Relaxed structures: Ba2InVO6

In Ba2InVO6, every V atom was replaced by P, Nb or Ta. Each began in the structure of Ba2InVO6, and the atoms and the lattice relaxed within its symmetry.

Ba2InPO6 (P4/mmm), held on the lattice of Ba2InVO6, relaxed in PBE (VASP):
{"group": "P4/mmm", "cell": {"a": 4.127, "c": 8.306}, "sites": [["Ba", "2h", 0.5, 0.5, 0.238], ["In", "1b", 0, 0, 0.5], ["O", "2e", 0, 0.5, 0.5], ["O", "2f", 0, 0.5, 0], ["O", "2g", 0, 0, 0.1902], ["P", "1a", 0, 0, 0]]}
